Relaxed structures: YCo2Zn

In YCo2Zn, every Co atom was replaced by Mn, Fe or Ir. Each began in the structure of YCo2Zn, and the atoms and the lattice relaxed within its symmetry.

YCo2Zn (R3m), spin-polarized, relaxed in HSE06 (doubtful):
{"group": "R3m", "cell": {"a": 4.128, "c": 14.531}, "sites": [["Co", "3a", 0, 0, 0.4764], ["Co", "3a", 0, 0, 0.7959], ["Y", "3a", 0, 0, 0.9963], ["Zn", "3a", 0, 0, 0.1973]]}

YCo2Zn (R3m), spin-polarized, relaxed in HISS (doubtful):
{"group": "R3m", "cell": {"a": 4.282, "c": 13.826}, "sites": [["Co", "3a", 0, 0, 0.208], ["Co", "3a", 0, 0, 0.5203], ["Y", "3a", 0, 0, 0.0055], ["Zn", "3a", 0, 0, 0.8002]]}

YFe2Zn (R3m), spin-polarized, relaxed in r2SCAN (doubtful):
{"group": "R3m", "cell": {"a": 4.117, "c": 14.54}, "sites": [["Fe", "3a", 0, 0, 0.212], ["Fe", "3a", 0, 0, 0.5097], ["Y", "3a", 0, 0, 0.0068], ["Zn", "3a", 0, 0, 0.8055]]}

YFe2Zn (R3m), spin-polarized, relaxed in HISS (doubtful):
{"group": "R3m", "cell": {"a": 4.386, "c": 13.618}, "sites": [["Fe", "3a", 0, 0, 0.4875], ["Fe", "3a", 0, 0, 0.7801], ["Y", "3a", 0, 0, 0.9936], ["Zn", "3a", 0, 0, 0.2048]]}

YIr2Zn (R3m), relaxed in r2SCAN:
{"group": "R3m", "cell": {"a": 4.368, "c": 13.847}, "sites": [["Ir", "3a", 0, 0, 0.4561], ["Ir", "3a", 0, 0, 0.802], ["Y", "3a", 0, 0, 0.0017], ["Zn", "3a", 0, 0, 0.2061]]}

YIr2Zn (R3m), relaxed in HSE06:
{"group": "R3m", "cell": {"a": 4.374, "c": 13.711}, "sites": [["Ir", "3a", 0, 0, 0.1996], ["Ir", "3a", 0, 0, 0.5429], ["Y", "3a", 0, 0, 0.9984], ["Zn", "3a", 0, 0, 0.7931]]}

YIr2Zn (R3m), relaxed in HISS:
{"group": "R3m", "cell": {"a": 4.365, "c": 13.701}, "sites": [["Ir", "3a", 0, 0, 0.1997], ["Ir", "3a", 0, 0, 0.5407], ["Y", "3a", 0, 0, 0.9984], ["Zn", "3a", 0, 0, 0.7952]]}

YIr2Zn (R3m), held on the lattice of YCo2Zn, relaxed in PBEsol:
{"group": "R3m", "cell": {"a": 3.98, "c": 14.29}, "sites": [["Ir", "3a", 0, 0, 0.4856], ["Ir", "3a", 0, 0, 0.7775], ["Y", "3a", 0, 0, 0.9916], ["Zn", "3a", 0, 0, 0.2113]]}

YIr2Zn (R3m), held on the lattice of YCo2Zn, relaxed in r2SCAN:
{"group": "R3m", "cell": {"a": 4.029, "c": 14.645}, "sites": [["Ir", "3a", 0, 0, 0.4841], ["Ir", "3a", 0, 0, 0.7805], ["Y", "3a", 0, 0, 0.993], ["Zn", "3a", 0, 0, 0.2085]]}

YIr2Zn (R3m), held on the lattice of YCo2Zn, relaxed in HISS (doubtful: it relaxed to a cell whose proportions differ from the given one's by over 8%):
{"group": "R3m", "cell": {"a": 4.289, "c": 13.771}, "sites": [["Ir", "3a", 0, 0, 0.4576], ["Ir", "3a", 0, 0, 0.8009], ["Y", "3a", 0, 0, 0.0017], ["Zn", "3a", 0, 0, 0.2057]]}
